Relaxed structures: PdCo2Si6

Films of PdCo2Si6 with (10-10) faces were cut to different thicknesses. Each has the bulk's composition, and bare surfaces. Indices refer to the conventional cell of the ordered crystal (P-3m1). On the cubic axes of the simpler crystal in which Co and Pd aren't told apart, (10-10) is of the type {211}. The in-plane lattice was held at the bulk's, and all atoms relaxed.

The (10-10) surface of PdCo2Si6 (P-3m1), 6.5 Å film, relaxed in r2SCAN:
18
Lattice="3.7737 0 0 0 9.8685 0 0 0 18.4492" pbc="T T F"
Si 0 1.18 6.477
Co 0 3.396 6.554
Si 0 5.685 6.602
Si 1.887 2.642 7.535
Si 1.887 7.206 7.529
Pd 1.887 9.776 7.562
Si 0 4.161 8.667
Co 0 6.505 8.746
Si 0 8.757 8.734
Si 1.887 1.112 9.715
Co 1.887 3.363 9.703
Si 1.887 5.707 9.782
Pd 0 0.092 10.888
Si 0 2.662 10.92
Si 0 7.226 10.914
Si 1.887 4.183 11.847
Co 1.887 6.472 11.896
Si 1.887 8.688 11.972

The (10-10) surface of PdCo2Si6 (P-3m1), 6.5 Å film, relaxed in PBEsol:
18
Lattice="3.774 0 0 0 9.8468 0 0 0 18.4492" pbc="T T F"
Si 0 1.14 6.523
Co 0 3.365 6.576
Si 0 5.638 6.592
Si 1.887 7.189 7.516
Pd 1.887 9.731 7.549
Si 1.887 2.641 7.551
Si 0 4.149 8.683
Co 0 6.499 8.719
Si 0 8.761 8.75
Si 1.887 1.086 9.699
Co 1.887 3.348 9.73
Si 1.887 5.698 9.766
Pd 0 0.115 10.9
Si 0 2.658 10.933
Si 0 7.205 10.898
Si 1.887 4.209 11.858
Co 1.887 6.481 11.874
Si 1.887 8.706 11.926

The (10-10) surface of PdCo2Si6 (P-3m1), 9.8 Å film, relaxed in r2SCAN:
27
Lattice="3.7737 0 0 0 9.8685 0 0 0 21.7188" pbc="T T F"
Si 0 1.204 6.479
Co 0 3.411 6.58
Si 0 5.691 6.618
Si 1.887 2.652 7.549
Si 1.887 7.205 7.538
Pd 1.887 9.787 7.486
Si 0 8.737 8.636
Si 0 4.193 8.694
Co 0 6.492 8.766
Si 1.887 1.096 9.661
Co 1.887 3.331 9.747
Si 1.887 5.683 9.809
Si 0 2.591 10.836
Pd 0 0 10.859
Si 0 7.278 10.882
Si 1.887 4.185 11.91
Co 1.887 6.537 11.972
Si 1.887 8.773 12.058
Co 0 3.376 12.953
Si 0 5.675 13.025
Si 0 1.131 13.083
Pd 1.887 0.081 14.233
Si 1.887 2.663 14.181
Si 1.887 7.216 14.17
Si 0 4.178 15.101
Co 0 6.458 15.139
Si 0 8.665 15.24

The (10-10) surface of PdCo2Si6 (P-3m1), 9.8 Å film, relaxed in PBEsol:
27
Lattice="3.774 0 0 0 9.8468 0 0 0 21.7188" pbc="T T F"
Si 0 1.17 6.502
Co 0 3.386 6.585
Si 0 5.656 6.601
Si 1.887 7.18 7.516
Pd 1.887 9.744 7.467
Si 1.887 2.656 7.552
Si 0 8.733 8.636
Si 0 4.17 8.695
Co 0 6.475 8.748
Si 1.887 1.066 9.649
Co 1.887 3.317 9.753
Si 1.887 5.677 9.803
Si 0 2.583 10.85
Pd 0 0 10.859
Si 0 7.263 10.869
Si 1.887 4.17 11.916
Co 1.887 6.53 11.966
Si 1.887 8.78 12.069
Co 0 3.372 12.971
Si 0 5.676 13.024
Si 0 1.114 13.083
Si 1.887 2.667 14.203
Si 1.887 7.191 14.167
Pd 1.887 0.103 14.252
Si 0 4.19 15.118
Co 0 6.461 15.134
Si 0 8.677 15.217

The (10-10) surface of PdCo2Si6 (P-3m1), 13.1 Å film, relaxed in r2SCAN:
36
Lattice="3.7737 0 0 0 9.8685 0 0 0 24.9883" pbc="T T F"
Si 0 1.238 6.502
Co 0 3.44 6.604
Si 0 5.721 6.636
Pd 1.887 9.789 7.443
Si 1.887 7.219 7.539
Si 1.887 2.708 7.56
Si 0 8.738 8.596
Si 0 4.223 8.723
Co 0 6.511 8.792
Si 1.887 1.118 9.63
Co 1.887 3.35 9.771
Si 1.887 5.693 9.817
Pd 0 0.018 10.773
Si 0 2.596 10.832
Si 0 7.279 10.906
Si 1.887 4.203 11.944
Co 1.887 6.523 11.989
Si 1.887 8.768 11.972
Si 0 1.101 13.017
Co 0 3.345 12.999
Si 0 5.666 13.044
Si 1.887 2.589 14.082
Si 1.887 7.273 14.156
Pd 1.887 9.851 14.216
Si 0 4.176 15.171
Co 0 6.518 15.218
Si 0 8.75 15.359
Co 1.887 3.357 16.197
Si 1.887 5.646 16.265
Si 1.887 1.131 16.392
Si 0 2.65 17.449
Si 0 7.161 17.428
Pd 0 0.08 17.546
Si 1.887 4.147 18.353
Co 1.887 6.429 18.384
Si 1.887 8.63 18.486

The (10-10) surface of PdCo2Si6 (P-3m1), 13.1 Å film, relaxed in PBEsol:
36
Lattice="3.774 0 0 0 9.8468 0 0 0 24.9883" pbc="T T F"
Si 0 1.211 6.538
Co 0 3.422 6.611
Si 0 5.694 6.625
Pd 1.887 9.75 7.433
Si 1.887 7.196 7.53
Si 1.887 2.717 7.564
Si 0 8.731 8.598
Si 0 4.205 8.728
Co 0 6.495 8.783
Si 1.887 1.093 9.62
Co 1.887 3.338 9.774
Si 1.887 5.686 9.814
Pd 0 0.017 10.772
Si 0 2.585 10.838
Si 0 7.264 10.9
Si 1.887 4.188 11.946
Co 1.887 6.512 11.984
Si 1.887 8.769 11.97
Si 0 1.078 13.018
Co 0 3.335 13.004
Si 0 5.659 13.042
Si 1.887 2.583 14.088
Si 1.887 7.261 14.15
Pd 1.887 9.83 14.217
Si 0 4.161 15.174
Co 0 6.509 15.214
Si 0 8.754 15.368
Co 1.887 3.351 16.205
Si 1.887 5.642 16.261
Si 1.887 1.116 16.391
Si 0 7.13 17.425
Si 0 2.651 17.459
Pd 0 0.097 17.556
Si 1.887 4.152 18.363
Co 1.887 6.425 18.377
Si 1.887 8.635 18.45
